Relaxed structures from a DFT study of Ru on Cd's site in CdSe (P63mc)

They can include metastable forms and reference structures, such as a clean host or a free molecule. Learned potentials proposed many of the starting structures, and made any amorphous part.

A periodic cell (Cd23RuSe24, atomic moments summing to 1.7 μB), relaxed in r2SCAN+rVV10:
48
Lattice="8.6326 0 -7.0431 -4.3163 7.476 -7.0431 4.3163 7.476 7.0431" pbc="T T T"
Cd 4.308 5.007 -10.564
Se 2.143 8.745 -7.959
Se 4.262 4.983 -7.914
Se 6.452 8.711 -7.919
Cd 4.377 2.488 -7.038
Ru 8.606 2.463 -7.014
Cd 6.423 6.218 -7.039
Cd 2.122 6.255 -7.023
Cd 4.303 9.987 -7.034
Se 8.747 2.566 -4.535
Se 4.324 2.468 -4.379
Se -2.135 6.223 -4.359
Se 2.119 6.219 -4.366
Se 6.463 6.232 -4.388
Se 0.036 9.965 -4.405
Se 4.325 9.985 -4.386
Se 8.628 9.988 -4.403
Se 6.497 13.759 -4.439
Cd 6.573 1.311 -3.58
Cd 4.304 4.976 -3.531
Cd 8.634 5.004 -3.499
Cd -2.129 8.734 -3.521
Cd 2.181 8.716 -3.495
Cd 6.482 8.724 -3.52
Cd 0.019 12.455 -3.527
Cd 4.344 12.498 -3.545
Cd 2.15 1.242 -3.437
Cd -0.015 4.937 -3.434
Se 4.278 4.956 -0.875
Se 8.65 5.023 -0.855
Se 6.524 8.709 -0.875
Se 10.948 8.849 -0.932
Se 0.003 12.439 -0.879
Se 4.308 12.453 -0.895
Se 1.981 1.242 -0.767
Se -0.111 4.787 -0.761
Se 2.149 8.647 -0.849
Cd 10.834 6.314 -0.055
Cd 4.253 2.448 -0.014
Cd 2.079 6.133 0.02
Cd 6.44 6.213 0.001
Cd -0.005 9.944 -0.009
Cd 4.333 9.944 -0.041
Cd 2.159 13.671 0.032
Se 6.481 6.25 2.649
Se 4.36 9.974 2.604
Se 2.168 6.239 2.664
Cd 2.181 8.757 3.452

A periodic cell (Cd23RuSe24, atomic moments summing to 3.4 μB), relaxed in r2SCAN+rVV10:
48
Lattice="8.6326 0 -7.0431 -4.3163 7.476 -7.0431 4.3163 7.476 7.0431" pbc="T T T"
Cd 4.319 4.99 -10.567
Cd 2.187 8.729 -10.568
Se 4.306 4.971 -7.918
Se 2.147 8.719 -7.921
Se 6.461 8.712 -7.92
Cd 6.48 6.207 -7.058
Ru 8.628 2.482 -7.026
Cd -2.167 6.242 -7.034
Cd 2.151 6.222 -7.038
Cd 4.306 9.965 -7.03
Cd 8.624 9.962 -7.042
Se 8.639 2.494 -4.482
Se 4.32 2.486 -4.376
Se -2.144 6.234 -4.381
Se 2.16 6.235 -4.392
Se 6.485 6.226 -4.406
Se 0.007 9.971 -4.405
Se 4.323 9.976 -4.387
Se 8.646 9.969 -4.393
Se 6.483 13.715 -4.414
Cd 2.155 1.258 -3.487
Cd 0.013 4.979 -3.498
Cd 4.325 4.989 -3.527
Cd 8.643 4.97 -3.527
Cd -2.157 8.736 -3.521
Cd 2.164 8.727 -3.517
Cd 6.487 8.718 -3.53
Cd 0.008 12.46 -3.523
Cd 4.33 12.476 -3.525
Se 4.305 4.984 -0.877
Se 8.629 4.985 -0.878
Se 2.143 8.696 -0.871
Se 6.481 8.715 -0.882
Se -0.005 12.456 -0.874
Se 4.303 12.463 -0.877
Se 2.071 1.284 -0.82
Se -0.018 4.873 -0.844
Se 10.861 8.783 -0.849
Cd 4.294 2.485 -0.013
Cd 2.131 6.201 0.008
Cd 6.463 6.226 0.007
Cd 10.789 6.251 -0.021
Cd 4.312 9.959 -0.016
Cd 8.639 9.951 0.013
Se 4.327 9.974 2.63
Se 2.162 6.238 2.655
Se 6.48 6.246 2.657
Cd 2.177 8.733 3.539

A periodic cell (Cd23RuSe24, charge +2), relaxed in r2SCAN+rVV10:
48
Lattice="8.6326 0 -7.0431 -4.3163 7.476 -7.0431 4.3163 7.476 7.0431" pbc="T T T"
Se 6.476 8.72 -7.971
Se 2.154 8.751 -7.957
Se 4.294 4.981 -7.93
Ru 8.617 2.499 -7.055
Cd 6.427 6.231 -7.069
Cd 6.51 13.681 -7.056
Cd 4.312 2.534 -6.974
Cd -2.182 6.197 -6.973
Cd 2.149 6.254 -7.033
Cd 4.33 9.988 -7.035
Se 8.634 2.491 -4.688
Se 2.142 6.231 -4.383
Se 6.475 6.244 -4.441
Se 0.022 9.978 -4.425
Se 4.325 9.977 -4.4
Se 8.65 9.955 -4.383
Se 6.485 13.707 -4.427
Se 4.299 2.496 -4.34
Se -2.137 6.214 -4.339
Cd 6.458 1.227 -3.553
Cd 8.623 5.026 -3.568
Cd -2.115 8.726 -3.57
Cd 0.03 4.927 -3.536
Cd 4.324 5.018 -3.546
Cd 2.173 8.724 -3.529
Cd 6.481 8.733 -3.527
Cd 0.038 12.45 -3.516
Cd 4.328 12.468 -3.521
Cd 8.622 12.452 -3.53
Se 4.338 5.008 -0.902
Se 8.647 5.006 -0.925
Se 2.157 8.677 -0.886
Se 6.534 8.715 -0.883
Se 0.02 12.443 -0.876
Se 4.298 12.502 -0.878
Se 1.925 1.387 -0.756
Se 0.028 4.722 -0.784
Se 10.994 8.861 -0.789
Cd 4.334 9.969 -0.08
Cd 4.338 2.553 -0.007
Cd 6.491 6.238 0.033
Cd 0.016 9.942 0.011
Cd 2.224 6.224 0.06
Se 4.319 9.961 2.579
Se 2.186 6.233 2.688
Se 6.488 6.252 2.674
Cd 6.426 8.742 3.526
Cd 2.192 8.752 3.497

A periodic cell (Cd23RuSe24, charge +2, atomic moments summing to 1.7 μB), relaxed in r2SCAN+rVV10:
48
Lattice="8.6326 0 -7.0431 -4.3163 7.476 -7.0431 4.3163 7.476 7.0431" pbc="T T T"
Se 2.15 8.739 -7.965
Se 6.438 8.766 -7.987
Se 4.307 4.972 -7.931
Cd 6.515 13.653 -7.067
Cd 4.356 2.521 -6.982
Cd 2.162 6.245 -7.028
Cd 6.377 6.308 -7.036
Cd 8.629 9.927 -7.015
Cd 4.296 10.006 -7.024
Se 8.615 2.568 -4.7
Se 0 9.969 -4.454
Se -2.137 6.219 -4.354
Se 2.128 6.24 -4.378
Se 6.455 6.271 -4.412
Se 8.665 9.946 -4.363
Se 4.319 9.984 -4.395
Se 6.498 13.716 -4.44
Se 4.321 2.506 -4.343
Cd 6.479 1.228 -3.559
Cd 8.612 5.054 -3.557
Cd -2.13 8.726 -3.58
Cd 0.024 4.953 -3.481
Cd 4.309 5.028 -3.536
Cd 2.161 8.733 -3.531
Cd 6.475 8.752 -3.502
Cd 0.029 12.435 -3.526
Cd 4.34 12.475 -3.53
Cd 8.629 12.451 -3.535
Se 4.298 4.983 -0.892
Se 8.639 5.017 -0.921
Se 2.148 8.687 -0.882
Se 6.553 8.717 -0.859
Se 0.014 12.415 -0.885
Se 4.339 12.467 -0.89
Se 1.966 1.224 -0.802
Se 11.053 8.855 -0.775
Se -0.076 4.831 -0.719
Ru 0.072 2.527 -0.051
Cd 4.346 9.954 -0.059
Cd 4.299 2.5 -0.043
Cd 6.463 6.225 0.006
Cd 2.167 13.592 0.047
Cd 2.211 6.245 0.069
Se 4.345 9.987 2.608
Se 2.183 6.245 2.698
Se 6.486 6.223 2.653
Cd 6.464 8.707 3.471
Cd 2.223 8.752 3.508

A periodic cell (Cd23RuSe24, charge +4, atomic moments summing to 1.6 μB), relaxed in r2SCAN+rVV10:
48
Lattice="8.6326 0 -7.0431 -4.3163 7.476 -7.0431 4.3163 7.476 7.0431" pbc="T T T"
Cd 2.083 8.663 -10.562
Se 4.297 4.975 -7.946
Se 2.165 8.736 -7.948
Se 6.474 8.743 -7.949
Ru 8.634 2.502 -7.037
Cd 4.243 2.558 -6.972
Cd 2.162 6.251 -7.007
Cd 6.368 6.275 -7.044
Cd 8.647 9.947 -7.004
Cd 4.32 9.991 -7.011
Cd 6.492 13.625 -7.036
Se 8.64 2.464 -4.713
Se 4.303 2.501 -4.351
Se 2.14 6.234 -4.368
Se 6.467 6.236 -4.441
Se 8.627 9.95 -4.362
Se 0.006 9.972 -4.418
Se 4.306 9.975 -4.39
Se 6.473 13.703 -4.426
Se -2.159 6.214 -4.347
Cd 0.017 4.929 -3.614
Cd 4.32 5.018 -3.546
Cd 8.6 5.076 -3.521
Cd -2.065 8.686 -3.517
Cd 2.16 8.72 -3.515
Cd 6.454 8.731 -3.52
Cd 0.022 12.433 -3.497
Cd 8.612 12.446 -3.538
Cd 4.313 12.455 -3.511
Se 4.319 5.003 -0.91
Se 8.624 4.999 -0.905
Se 2.145 8.694 -0.879
Se 6.514 8.696 -0.88
Se 0.01 12.451 -0.869
Se 4.329 12.495 -0.875
Se 1.899 1.405 -0.757
Se 0.024 4.688 -0.781
Se 11.034 8.881 -0.75
Cd 4.332 9.965 -0.064
Cd 4.409 2.582 0.022
Cd 6.473 6.232 0.045
Cd 2.267 6.267 0.078
Cd 2.154 13.6 0.078
Se 4.298 9.936 2.606
Se 2.175 6.2 2.696
Se 6.471 6.218 2.687
Cd 6.436 8.713 3.436
Cd 2.151 8.721 3.453

A periodic cell (Cd23RuSe24, charge -2), relaxed in r2SCAN+rVV10:
48
Lattice="8.6326 0 -7.0431 -4.3163 7.476 -7.0431 4.3163 7.476 7.0431" pbc="T T T"
Cd 4.347 5.053 -10.551
Se 2.106 8.752 -7.979
Se 4.282 4.99 -7.897
Se 6.464 8.655 -7.821
Cd 4.387 2.47 -7.055
Cd -2.129 6.329 -7.057
Cd 6.547 6.112 -7.05
Cd 2.12 6.262 -7.032
Cd 4.277 9.963 -7.046
Ru 8.374 2.323 -6.713
Se 4.32 2.457 -4.389
Se 8.882 2.614 -4.359
Se -2.096 6.243 -4.376
Se 2.106 6.204 -4.367
Se 6.483 6.211 -4.375
Se 0.067 9.983 -4.416
Se 4.33 9.988 -4.382
Se 8.631 10.035 -4.422
Se 6.527 13.796 -4.434
Cd 6.631 1.384 -3.618
Cd 4.36 12.523 -3.567
Cd 4.302 4.967 -3.522
Cd 2.187 8.703 -3.495
Cd 6.505 8.723 -3.549
Cd 8.671 5.06 -3.4
Cd -2.031 8.713 -3.408
Cd 2.127 1.28 -3.31
Cd -0.033 4.916 -3.324
Se 10.919 8.847 -1.017
Se 4.264 4.931 -0.862
Se 6.523 8.701 -0.899
Se 0.031 12.466 -0.881
Se 4.299 12.465 -0.916
Se 8.66 5.039 -0.766
Se 2.131 8.601 -0.848
Se 1.749 1.381 -0.673
Se -0.096 4.518 -0.686
Cd 10.863 6.367 -0.058
Cd 4.318 9.942 -0.087
Cd 4.141 2.376 -0.047
Cd 1.986 6.045 -0.023
Cd 6.41 6.214 0.018
Cd 0.004 9.967 -0.031
Se 2.177 6.248 2.629
Se 4.393 10 2.561
Se 6.493 6.302 2.666
Cd 2.206 8.778 3.39
Cd 4.347 5.004 3.51

A periodic cell (Cd23RuSe24, charge -2, atomic moments summing to 1.9 μB), relaxed in r2SCAN+rVV10:
48
Lattice="8.6326 0 -7.0431 -4.3163 7.476 -7.0431 4.3163 7.476 7.0431" pbc="T T T"
Cd 4.328 5.006 -10.56
Cd 6.409 8.777 -10.565
Se 4.317 4.963 -7.909
Se 2.15 8.715 -7.921
Se 6.466 8.712 -7.914
Cd 6.527 6.189 -7.075
Cd -2.151 6.284 -7.056
Cd 2.158 6.216 -7.05
Cd 4.309 9.965 -7.031
Cd 8.62 9.978 -7.042
Se 8.623 2.479 -4.576
Se 4.32 2.491 -4.397
Se 2.164 6.231 -4.397
Se 6.502 6.218 -4.409
Se -2.146 6.258 -4.393
Se -0.006 9.974 -4.397
Se 4.323 9.967 -4.38
Se 8.651 9.977 -4.388
Se 6.482 13.72 -4.403
Cd 2.17 1.261 -3.457
Cd 6.529 1.286 -3.534
Cd 8.648 4.892 -3.526
Cd -0.005 4.996 -3.473
Cd 4.338 4.987 -3.518
Cd 2.148 8.726 -3.516
Cd 6.493 8.706 -3.527
Cd 4.331 12.474 -3.52
Cd 10.809 8.733 -3.444
Se 4.282 4.976 -0.865
Se 8.63 4.982 -0.871
Se 2.139 8.703 -0.87
Se 6.471 8.699 -0.878
Se 4.305 12.447 -0.873
Se -0.003 12.473 -0.866
Se 2.053 1.309 -0.828
Se 0 4.832 -0.846
Se 10.91 8.804 -0.814
Ru 0.023 2.485 -0.035
Cd 4.275 2.457 -0.019
Cd 2.079 6.197 0.006
Cd 6.453 6.201 0.007
Cd 10.777 6.296 -0.029
Cd 4.308 9.949 0.004
Cd 8.665 9.915 -0.016
Se 4.327 9.978 2.643
Se 2.146 6.248 2.666
Se 6.48 6.245 2.657
Cd 4.311 4.993 3.525

A periodic cell (Cd23RuSe24, charge -1, atomic moments summing to 2.5 μB), relaxed in r2SCAN+rVV10:
48
Lattice="8.6326 0 -7.0431 -4.3163 7.476 -7.0431 4.3163 7.476 7.0431" pbc="T T T"
Cd 4.325 4.999 -10.567
Cd 6.428 8.755 -10.567
Se 4.312 4.969 -7.916
Se 2.15 8.72 -7.916
Se 6.47 8.704 -7.911
Cd 6.523 6.181 -7.076
Cd -2.167 6.298 -7.051
Ru 8.617 2.479 -7.045
Cd 2.157 6.222 -7.046
Cd 4.314 9.957 -7.031
Cd 8.625 9.97 -7.046
Se 8.636 2.492 -4.516
Se 4.322 2.484 -4.394
Se -2.142 6.243 -4.391
Se 2.163 6.229 -4.395
Se 6.492 6.224 -4.41
Se -0.001 9.969 -4.396
Se 4.323 9.974 -4.381
Se 8.646 9.973 -4.395
Se 6.48 13.72 -4.405
Cd 2.166 1.263 -3.455
Cd 6.53 1.281 -3.53
Cd 8.644 4.927 -3.53
Cd 0.002 4.987 -3.468
Cd 4.332 4.98 -3.525
Cd 2.154 8.723 -3.515
Cd 6.49 8.71 -3.526
Cd 10.808 8.729 -3.47
Cd 4.327 12.48 -3.521
Se 4.305 4.978 -0.872
Se 8.628 4.975 -0.873
Se 2.149 8.704 -0.87
Se 6.47 8.713 -0.878
Se -0.001 12.466 -0.866
Se 4.296 12.467 -0.872
Se 2.046 1.318 -0.826
Se 0.005 4.846 -0.84
Se 10.878 8.774 -0.839
Cd 4.271 2.46 -0.019
Cd 2.104 6.191 -0.006
Cd 6.463 6.217 0.005
Cd 10.778 6.278 -0.028
Cd 8.668 9.925 -0.012
Cd 4.309 9.966 0.001
Se 4.327 9.975 2.637
Se 2.155 6.241 2.654
Se 6.476 6.248 2.655
Cd 4.315 4.986 3.525

A periodic cell (Cd23RuSe24, charge +1, atomic moments summing to 0.8 μB), relaxed in r2SCAN+rVV10:
48
Lattice="8.6326 0 -7.0431 -4.3163 7.476 -7.0431 4.3163 7.476 7.0431" pbc="T T T"
Se 2.145 8.74 -7.96
Se 6.437 8.75 -7.987
Se 4.28 4.976 -7.915
Cd 4.374 2.508 -6.993
Cd 2.135 6.246 -7.022
Cd 6.383 6.283 -7.039
Cd 8.623 9.921 -7.025
Cd 4.3 9.997 -7.024
Se 8.62 2.542 -4.688
Se 2.113 6.229 -4.367
Se 6.444 6.256 -4.403
Se 8.662 9.947 -4.369
Se 0.003 9.961 -4.426
Se 4.317 9.976 -4.387
Se 6.492 13.718 -4.428
Se 4.299 2.489 -4.347
Se -2.143 6.214 -4.345
Cd 6.492 1.254 -3.568
Cd 8.609 5.01 -3.565
Cd -2.176 8.741 -3.598
Cd 4.295 5.006 -3.525
Cd 2.159 8.723 -3.508
Cd 6.481 8.74 -3.503
Cd 0.018 12.439 -3.52
Cd 4.332 12.479 -3.535
Cd 8.623 12.451 -3.52
Cd -0.001 4.948 -3.44
Se 4.284 4.969 -0.874
Se 8.653 5.011 -0.916
Se 2.153 8.668 -0.86
Se 6.551 8.71 -0.858
Se 0.005 12.411 -0.874
Se 4.319 12.454 -0.889
Se 1.989 1.206 -0.79
Se 11.031 8.854 -0.772
Se -0.082 4.849 -0.72
Ru 0.073 2.523 -0.058
Cd 4.345 9.943 -0.051
Cd 4.275 2.474 -0.024
Cd 6.462 6.207 -0.005
Cd 10.836 6.24 -0.028
Cd 2.152 6.2 0.071
Cd 2.155 13.607 0.054
Se 6.476 6.226 2.645
Se 4.348 9.986 2.612
Se 2.172 6.256 2.712
Cd 6.45 8.699 3.54
Cd 2.223 8.766 3.543

A periodic cell (Cd23RuSe24, charge +1, atomic moments summing to 2.5 μB), relaxed in r2SCAN+rVV10:
48
Lattice="8.6326 0 -7.0431 -4.3163 7.476 -7.0431 4.3163 7.476 7.0431" pbc="T T T"
Cd 4.303 4.996 -10.57
Se 2.149 8.747 -7.955
Se 4.274 4.987 -7.921
Se 6.456 8.733 -7.931
Cd 4.355 2.511 -7.023
Ru 8.625 2.479 -7.032
Cd 2.135 6.253 -7.015
Cd 6.387 6.263 -7.028
Cd -0.037 9.945 -7.041
Cd 4.305 9.998 -7.024
Se 8.741 2.561 -4.56
Se 4.317 2.477 -4.37
Se -2.148 6.222 -4.363
Se 2.116 6.222 -4.361
Se 6.455 6.237 -4.394
Se 0.027 9.961 -4.404
Se 4.322 9.982 -4.385
Se 8.627 9.977 -4.391
Se 6.496 13.751 -4.443
Cd 6.523 1.277 -3.559
Cd -0.021 4.943 -3.467
Cd 4.298 4.989 -3.53
Cd 8.615 5.02 -3.506
Cd -2.119 8.718 -3.525
Cd 2.177 8.719 -3.499
Cd 6.474 8.728 -3.512
Cd 0.026 12.446 -3.525
Cd 4.342 12.488 -3.545
Se 4.276 4.958 -0.878
Se 8.646 5.024 -0.87
Se 2.155 8.659 -0.852
Se 6.533 8.706 -0.869
Se 10.955 8.846 -0.912
Se 0.007 12.433 -0.883
Se 4.326 12.458 -0.896
Se 1.986 1.24 -0.775
Se -0.098 4.811 -0.763
Cd 2.123 6.171 0.047
Cd 6.442 6.213 0.004
Cd 10.838 6.27 -0.047
Cd 0.005 9.942 0.006
Cd 4.342 9.945 -0.044
Cd 2.165 13.617 0.042
Se 6.482 6.235 2.649
Se 4.351 9.972 2.611
Se 2.167 6.225 2.684
Cd 2.179 8.747 3.428
Cd 6.455 8.701 3.563

A periodic cell (Cd23RuSe24, charge +3, atomic moments summing to 0.8 μB), relaxed in r2SCAN+rVV10:
48
Lattice="8.6326 0 -7.0431 -4.3163 7.476 -7.0431 4.3163 7.476 7.0431" pbc="T T T"
Se 2.158 8.747 -7.962
Se 6.468 8.729 -7.959
Se 4.299 4.977 -7.943
Cd 6.408 6.245 -7.059
Cd 4.284 2.547 -6.969
Ru 8.629 2.504 -7.037
Cd 2.156 6.258 -7.028
Cd 8.643 9.943 -7.019
Cd 4.321 9.995 -7.023
Cd 6.502 13.645 -7.045
Se 8.639 2.482 -4.693
Se 2.146 6.238 -4.385
Se 6.478 6.243 -4.443
Se 0.019 9.98 -4.435
Se 4.322 9.979 -4.397
Se 8.647 9.952 -4.374
Se 6.482 13.702 -4.429
Se 4.307 2.504 -4.341
Se -2.141 6.218 -4.345
Cd 0.035 4.929 -3.577
Cd 6.442 1.208 -3.549
Cd 4.328 5.024 -3.549
Cd 8.626 5.06 -3.549
Cd -2.072 8.708 -3.539
Cd 2.174 8.724 -3.529
Cd 6.473 8.733 -3.528
Cd 0.033 12.445 -3.51
Cd 8.621 12.45 -3.54
Cd 4.325 12.466 -3.516
Se 4.333 5.014 -0.91
Se 8.636 5.008 -0.919
Se 2.146 8.686 -0.891
Se 6.531 8.71 -0.885
Se 0.015 12.445 -0.876
Se 4.313 12.5 -0.877
Se 1.909 1.39 -0.754
Se 0.006 4.704 -0.792
Se 11.021 8.881 -0.777
Cd 4.335 9.967 -0.08
Cd 4.368 2.57 -0.006
Cd 6.482 6.24 0.039
Cd 2.245 6.246 0.061
Cd 2.14 13.649 0.068
Se 4.318 9.954 2.585
Se 2.189 6.226 2.681
Se 6.484 6.24 2.682
Cd 2.186 8.744 3.48
Cd 6.441 8.735 3.475

A periodic cell (Cd23RuSe24, charge +3, atomic moments summing to 2.4 μB), relaxed in r2SCAN+rVV10:
48
Lattice="8.6326 0 -7.0431 -4.3163 7.476 -7.0431 4.3163 7.476 7.0431" pbc="T T T"
Se 2.158 8.732 -7.955
Se 6.451 8.783 -7.98
Se 4.314 4.982 -7.944
Cd 6.369 6.327 -7.051
Cd 6.512 13.628 -7.061
Cd 4.302 2.547 -6.995
Cd 2.167 6.239 -7.015
Cd 8.643 9.942 -7.012
Cd 4.302 10.005 -7.015
Se 8.636 2.564 -4.704
Se 4.322 2.515 -4.363
Se -2.15 6.222 -4.353
Se 2.133 6.239 -4.367
Se 6.458 6.268 -4.436
Se 0.005 9.97 -4.448
Se 4.314 9.985 -4.394
Se 8.645 9.954 -4.363
Se 6.492 13.728 -4.443
Cd -2.091 8.71 -3.557
Cd 6.428 1.212 -3.53
Cd 0.017 4.949 -3.543
Cd 4.319 5.033 -3.542
Cd 8.595 5.089 -3.532
Cd 2.166 8.733 -3.524
Cd 6.462 8.748 -3.509
Cd 0.039 12.431 -3.517
Cd 4.339 12.468 -3.525
Cd 8.617 12.454 -3.542
Se 4.299 4.987 -0.902
Se 8.632 5.011 -0.913
Se 2.15 8.693 -0.879
Se 6.545 8.701 -0.87
Se 0.024 12.432 -0.881
Se 4.351 12.465 -0.886
Se 1.94 1.257 -0.803
Se 11.062 8.85 -0.777
Se -0.049 4.804 -0.718
Cd 4.349 9.949 -0.055
Ru 0.048 2.518 -0.028
Cd 4.345 2.529 -0.023
Cd 6.464 6.22 0.02
Cd 2.234 6.26 0.075
Cd 2.184 13.577 0.055
Se 4.339 9.965 2.618
Se 2.183 6.218 2.701
Se 6.49 6.217 2.661
Cd 2.19 8.737 3.446
Cd 6.473 8.698 3.451

A periodic cell (Cd47RuSe48, atomic moments summing to 3.4 μB), relaxed in r2SCAN+rVV10:
96
Lattice="0 0 14.0861 12.9489 7.476 0 0 14.9521 0" pbc="T T T"
Ru -0.001 2.493 0.011
Cd 2.135 6.206 0.003
Cd 6.465 6.223 0.006
Cd 4.312 9.959 0.006
Cd 8.656 9.954 0.006
Cd 2.148 13.72 0.011
Cd 6.467 13.699 0.009
Cd 8.625 17.443 0.002
Cd 12.941 17.442 0.007
Se 0.005 2.491 2.553
Se 4.318 2.492 2.639
Se 2.158 6.226 2.65
Se 10.795 6.24 2.643
Se 8.638 9.964 2.649
Se 10.796 13.7 2.643
Se 8.635 17.444 2.649
Se 6.475 6.228 2.652
Se -0.001 9.97 2.654
Se 4.317 9.968 2.653
Se 2.157 13.714 2.658
Se 6.477 13.703 2.656
Cd 2.151 1.264 3.515
Cd 0.004 4.967 3.516
Cd 4.317 4.98 3.527
Cd 8.641 4.987 3.522
Cd 2.157 8.721 3.527
Cd 6.477 8.721 3.528
Cd 10.813 8.736 3.511
Cd 4.313 12.462 3.531
Cd 8.639 12.457 3.527
Cd 6.474 16.199 3.525
Cd 10.792 16.19 3.524
Cd 12.946 19.94 3.528
Se 2.157 1.249 6.161
Se 0.002 4.978 6.161
Se 4.316 4.982 6.175
Se 2.16 8.718 6.175
Se 6.477 8.723 6.175
Se 10.798 8.724 6.159
Se 0.002 12.462 6.176
Se 4.314 12.461 6.178
Se 8.636 12.461 6.175
Se 6.472 16.2 6.173
Se 10.792 16.193 6.173
Se 8.638 19.937 6.17
Cd 0.003 2.491 7.047
Cd 6.478 6.229 7.046
Cd 0.001 9.967 7.047
Cd 8.64 9.966 7.046
Cd 6.476 13.707 7.049
Cd 8.634 17.444 7.045
Cd 4.313 2.49 7.055
Cd 2.156 6.225 7.052
Cd 10.794 6.236 7.052
Cd 4.317 9.968 7.053
Cd 2.157 13.712 7.055
Cd 10.797 13.701 7.056
Se 0.002 2.493 9.689
Se 4.313 2.489 9.701
Se 2.15 6.226 9.703
Se 6.474 6.23 9.693
Se 10.791 6.242 9.701
Se 0 9.97 9.694
Se 4.316 9.968 9.701
Se 8.638 9.964 9.694
Se 2.16 13.718 9.703
Se 6.477 13.704 9.695
Se 10.802 13.699 9.705
Se 8.633 17.443 9.694
Cd 2.153 1.256 10.595
Cd 0.005 4.971 10.599
Cd 4.317 4.984 10.568
Cd 8.634 4.985 10.568
Cd 2.156 8.722 10.576
Cd 6.477 8.722 10.572
Cd 10.797 8.732 10.593
Cd 0.001 12.463 10.57
Cd 4.315 12.463 10.575
Cd 8.635 12.456 10.57
Cd 6.476 16.196 10.572
Cd 10.792 16.196 10.571
Se 2.058 1.277 13.245
Se 4.306 4.977 13.213
Se 8.633 4.989 13.215
Se 2.15 8.706 13.222
Se 6.486 8.72 13.22
Se 10.882 8.762 13.244
Se 8.623 12.449 13.216
Se 4.302 12.458 13.222
Se 6.455 16.196 13.219
Se 10.785 16.184 13.218
Se 12.945 19.935 13.216
Se 12.943 12.366 13.263
Cd 4.281 2.481 14.077
Cd 10.791 6.251 14.079
Cd 10.794 13.684 14.08

A periodic cell (Cd47RuSe48, charge +2), relaxed in r2SCAN+rVV10:
96
Lattice="0 0 14.0861 12.9489 7.476 0 0 14.9521 0" pbc="T T T"
Cd 4.322 2.55 0.032
Cd 6.49 6.245 0.03
Cd 4.308 9.971 0.015
Cd 6.455 13.712 0.034
Cd 10.726 13.693 0.027
Cd 8.624 17.443 0.005
Cd 12.94 17.429 0.032
Cd 10.829 21.151 0.031
Cd 2.209 6.214 0.053
Cd 8.622 10.024 0.057
Cd 2.109 13.665 0.06
Se 12.944 9.972 2.366
Se 8.629 17.445 2.648
Se 4.317 2.511 2.655
Se 2.169 6.227 2.671
Se 6.475 6.234 2.668
Se 4.311 9.972 2.656
Se 8.624 9.988 2.674
Se 2.143 13.698 2.676
Se 6.466 13.711 2.67
Se 10.769 13.707 2.65
Se 12.945 17.442 2.668
Se 10.799 21.171 2.654
Cd 10.752 8.697 3.494
Cd 12.936 12.507 3.489
Cd 2.191 16.188 3.489
Cd 8.623 19.929 3.549
Cd 4.332 4.992 3.572
Cd 2.157 8.738 3.557
Cd 6.455 8.719 3.557
Cd 4.324 12.452 3.561
Cd 8.614 12.481 3.573
Cd 6.48 16.2 3.551
Cd 10.782 16.209 3.55
Cd 12.94 19.917 3.574
Se 2.143 1.256 6.122
Se 10.8 8.729 6.125
Se 12.945 12.446 6.12
Se 4.313 4.982 6.209
Se 8.64 4.988 6.189
Se 2.157 8.712 6.194
Se 6.475 8.73 6.196
Se 4.302 12.463 6.199
Se 8.632 12.463 6.209
Se 6.458 16.207 6.19
Se 10.785 16.184 6.189
Se 12.943 19.938 6.21
Cd -0.001 2.493 6.998
Cd 4.298 2.487 7.062
Cd 2.145 6.22 7.053
Cd 6.48 6.234 7.054
Cd 10.788 6.244 7.061
Cd 4.311 9.969 7.07
Cd 8.642 9.966 7.053
Cd 2.151 13.723 7.055
Cd 6.464 13.713 7.056
Cd 10.802 13.696 7.062
Cd 8.629 17.443 7.052
Cd 12.944 17.435 7.054
Se 12.945 9.966 9.65
Se 4.285 2.476 9.725
Se 2.133 6.219 9.717
Se 6.477 6.235 9.7
Se 10.787 6.256 9.725
Se -0.001 9.962 9.698
Se 4.311 9.969 9.721
Se 8.646 9.954 9.717
Se 2.157 13.73 9.718
Se 6.466 13.708 9.7
Se 10.816 13.689 9.724
Se 8.627 17.441 9.703
Cd 4.32 4.988 10.532
Cd 8.622 12.464 10.531
Cd 12.947 19.926 10.534
Cd 2.116 1.258 10.562
Cd 0.005 4.943 10.559
Cd 8.626 4.979 10.561
Cd 2.152 8.721 10.575
Cd 6.468 8.721 10.576
Cd 10.812 8.744 10.554
Cd 4.313 12.462 10.574
Cd 6.469 16.197 10.563
Cd 10.787 16.198 10.555
Se 4.326 4.998 13.188
Se 8.661 5.015 13.217
Se 2.137 8.684 13.229
Se 6.514 8.742 13.229
Se 4.279 12.494 13.229
Se 8.609 12.465 13.186
Se 6.427 16.201 13.219
Se 10.796 16.16 13.213
Se 12.947 19.921 13.189
Se 1.938 1.359 13.32
Se 11.007 8.858 13.315
Se 12.94 12.216 13.32
Ru 0.003 2.496 14.078
